Relaxed structures: TiPd3

Biaxial strain was applied to TiPd3 in the (111) plane. Positive strain is tensile. The atoms and the rest of the lattice relaxed, so that the only stress is the imposed one.

TiPd3 (Pm-3m), -1.5% biaxial strain in the (111) plane, relaxed in r2SCAN (our DFT code):
{"group": "R-3m", "cell": {"a": 5.423, "c": 6.811}, "sites": [["Pd", "9e", 0, 0.5, 0], ["Ti", "3a", 0, 0, 0]]}

TiPd3 (Pm-3m), -1.5% biaxial strain in the (111) plane, relaxed in PBEsol (our DFT code):
{"group": "R-3m", "cell": {"a": 5.387, "c": 6.764}, "sites": [["Pd", "9e", 0, 0.5, 0], ["Ti", "3a", 0, 0, 0]]}

TiPd3 (Pm-3m), -1.5% biaxial strain in the (111) plane, relaxed in OFR2 (VASP):
{"group": "R-3m", "cell": {"a": 5.395, "c": 6.777}, "sites": [["Pd", "9e", 0, 0.5, 0], ["Ti", "3a", 0, 0, 0]]}

TiPd3 (Pm-3m), -1.5% biaxial strain in the (111) plane, relaxed in r2SCAN+rVV10 (VASP):
{"group": "R-3m", "cell": {"a": 5.412, "c": 6.799}, "sites": [["Pd", "9e", 0, 0.5, 0], ["Ti", "3a", 0, 0, 0]]}

TiPd3 (Pm-3m), -1.5% biaxial strain in the (111) plane, relaxed in HSE06 (our DFT code):
{"group": "R-3m", "cell": {"a": 5.413, "c": 6.8}, "sites": [["Pd", "9e", 0, 0.5, 0], ["Ti", "3a", 0, 0, 0]]}

TiPd3 (Pm-3m), -1.5% biaxial strain in the (111) plane, relaxed in HISS (our DFT code):
{"group": "R-3m", "cell": {"a": 5.404, "c": 6.79}, "sites": [["Pd", "9e", 0, 0.5, 0], ["Ti", "3a", 0, 0, 0]]}

TiPd3 (Pm-3m), -0.75% biaxial strain in the (111) plane, relaxed in r2SCAN (our DFT code):
{"group": "R-3m", "cell": {"a": 5.464, "c": 6.777}, "sites": [["Pd", "9e", 0, 0.5, 0], ["Ti", "3a", 0, 0, 0]]}

TiPd3 (Pm-3m), -0.75% biaxial strain in the (111) plane, relaxed in PBEsol (our DFT code):
{"group": "R-3m", "cell": {"a": 5.428, "c": 6.731}, "sites": [["Pd", "9e", 0, 0.5, 0], ["Ti", "3a", 0, 0, 0]]}

TiPd3 (Pm-3m), -0.75% biaxial strain in the (111) plane, relaxed in OFR2 (VASP):
{"group": "R-3m", "cell": {"a": 5.436, "c": 6.742}, "sites": [["Pd", "9e", 0, 0.5, 0], ["Ti", "3a", 0, 0, 0]]}

TiPd3 (Pm-3m), -0.75% biaxial strain in the (111) plane, relaxed in r2SCAN+rVV10 (VASP):
{"group": "R-3m", "cell": {"a": 5.454, "c": 6.764}, "sites": [["Pd", "9e", 0, 0.5, 0], ["Ti", "3a", 0, 0, 0]]}

TiPd3 (Pm-3m), -0.75% biaxial strain in the (111) plane, relaxed in HSE06 (our DFT code):
{"group": "R-3m", "cell": {"a": 5.454, "c": 6.765}, "sites": [["Pd", "9e", 0, 0.5, 0], ["Ti", "3a", 0, 0, 0]]}

TiPd3 (Pm-3m), -0.75% biaxial strain in the (111) plane, relaxed in HISS (our DFT code):
{"group": "R-3m", "cell": {"a": 5.445, "c": 6.754}, "sites": [["Pd", "9e", 0, 0.5, 0], ["Ti", "3a", 0, 0, 0]]}

TiPd3 (Pm-3m), +0.75% biaxial strain in the (111) plane, relaxed in r2SCAN (our DFT code):
{"group": "R-3m", "cell": {"a": 5.547, "c": 6.709}, "sites": [["Pd", "9e", 0, 0.5, 0], ["Ti", "3a", 0, 0, 0]]}

TiPd3 (Pm-3m), +0.75% biaxial strain in the (111) plane, relaxed in PBEsol (our DFT code):
{"group": "R-3m", "cell": {"a": 5.51, "c": 6.666}, "sites": [["Pd", "9e", 0, 0.5, 0], ["Ti", "3a", 0, 0, 0]]}

TiPd3 (Pm-3m), +0.75% biaxial strain in the (111) plane, relaxed in OFR2 (VASP):
{"group": "R-3m", "cell": {"a": 5.518, "c": 6.675}, "sites": [["Pd", "9e", 0, 0.5, 0], ["Ti", "3a", 0, 0, 0]]}

TiPd3 (Pm-3m), +0.75% biaxial strain in the (111) plane, relaxed in r2SCAN+rVV10 (VASP):
{"group": "R-3m", "cell": {"a": 5.536, "c": 6.696}, "sites": [["Pd", "9e", 0, 0.5, 0], ["Ti", "3a", 0, 0, 0]]}

TiPd3 (Pm-3m), +0.75% biaxial strain in the (111) plane, relaxed in HSE06 (our DFT code):
{"group": "R-3m", "cell": {"a": 5.536, "c": 6.696}, "sites": [["Pd", "9e", 0, 0.5, 0], ["Ti", "3a", 0, 0, 0]]}

TiPd3 (Pm-3m), +0.75% biaxial strain in the (111) plane, relaxed in HISS (our DFT code):
{"group": "R-3m", "cell": {"a": 5.527, "c": 6.684}, "sites": [["Pd", "9e", 0, 0.5, 0], ["Ti", "3a", 0, 0, 0]]}

TiPd3 (Pm-3m), +1.5% biaxial strain in the (111) plane, relaxed in r2SCAN (our DFT code):
{"group": "R-3m", "cell": {"a": 5.588, "c": 6.676}, "sites": [["Pd", "9e", 0, 0.5, 0], ["Ti", "3a", 0, 0, 0]]}

TiPd3 (Pm-3m), +1.5% biaxial strain in the (111) plane, relaxed in PBEsol (our DFT code):
{"group": "R-3m", "cell": {"a": 5.551, "c": 6.634}, "sites": [["Pd", "9e", 0, 0.5, 0], ["Ti", "3a", 0, 0, 0]]}

TiPd3 (Pm-3m), +1.5% biaxial strain in the (111) plane, relaxed in AM05 (VASP):
{"group": "R-3m", "cell": {"a": 5.544, "c": 6.627}, "sites": [["Pd", "9e", 0, 0.5, 0], ["Ti", "3a", 0, 0, 0]]}

TiPd3 (Pm-3m), +1.5% biaxial strain in the (111) plane, relaxed in OFR2 (VASP):
{"group": "R-3m", "cell": {"a": 5.559, "c": 6.642}, "sites": [["Pd", "9e", 0, 0.5, 0], ["Ti", "3a", 0, 0, 0]]}

TiPd3 (Pm-3m), +1.5% biaxial strain in the (111) plane, relaxed in r2SCAN+rVV10 (VASP):
{"group": "R-3m", "cell": {"a": 5.577, "c": 6.663}, "sites": [["Pd", "9e", 0, 0.5, 0], ["Ti", "3a", 0, 0, 0]]}

TiPd3 (Pm-3m), +1.5% biaxial strain in the (111) plane, relaxed in HSE06 (our DFT code):
{"group": "R-3m", "cell": {"a": 5.578, "c": 6.663}, "sites": [["Pd", "9e", 0, 0.5, 0], ["Ti", "3a", 0, 0, 0]]}

TiPd3 (Pm-3m), +1.5% biaxial strain in the (111) plane, relaxed in HISS (our DFT code):
{"group": "R-3m", "cell": {"a": 5.568, "c": 6.651}, "sites": [["Pd", "9e", 0, 0.5, 0], ["Ti", "3a", 0, 0, 0]]}

TiPd3 (Pm-3m), +1.5% biaxial strain in the (111) plane, other dimensions held, relaxed in r2SCAN (our DFT code):
{"group": "R-3m", "cell": {"a": 5.588, "c": 6.743}, "sites": [["Pd", "9e", 0, 0.5, 0], ["Ti", "3a", 0, 0, 0]]}

TiPd3 (Pm-3m), +1.5% biaxial strain in the (111) plane, other dimensions held, relaxed in PBEsol (our DFT code):
{"group": "R-3m", "cell": {"a": 5.551, "c": 6.698}, "sites": [["Pd", "9e", 0, 0.5, 0], ["Ti", "3a", 0, 0, 0]]}

TiPd3 (Pm-3m), +1.5% biaxial strain in the (111) plane, other dimensions held, relaxed in OFR2 (VASP):
{"group": "R-3m", "cell": {"a": 5.559, "c": 6.708}, "sites": [["Pd", "9e", 0, 0.5, 0], ["Ti", "3a", 0, 0, 0]]}

TiPd3 (Pm-3m), +1.5% biaxial strain in the (111) plane, other dimensions held, relaxed in r2SCAN+rVV10 (VASP):
{"group": "R-3m", "cell": {"a": 5.577, "c": 6.73}, "sites": [["Pd", "9e", 0, 0.5, 0], ["Ti", "3a", 0, 0, 0]]}

TiPd3 (Pm-3m), +1.5% biaxial strain in the (111) plane, other dimensions held, relaxed in HSE06 (our DFT code):
{"group": "R-3m", "cell": {"a": 5.578, "c": 6.73}, "sites": [["Pd", "9e", 0, 0.5, 0], ["Ti", "3a", 0, 0, 0]]}

TiPd3 (Pm-3m), +1.5% biaxial strain in the (111) plane, other dimensions held, relaxed in HISS (our DFT code):
{"group": "R-3m", "cell": {"a": 5.568, "c": 6.719}, "sites": [["Pd", "9e", 0, 0.5, 0], ["Ti", "3a", 0, 0, 0]]}
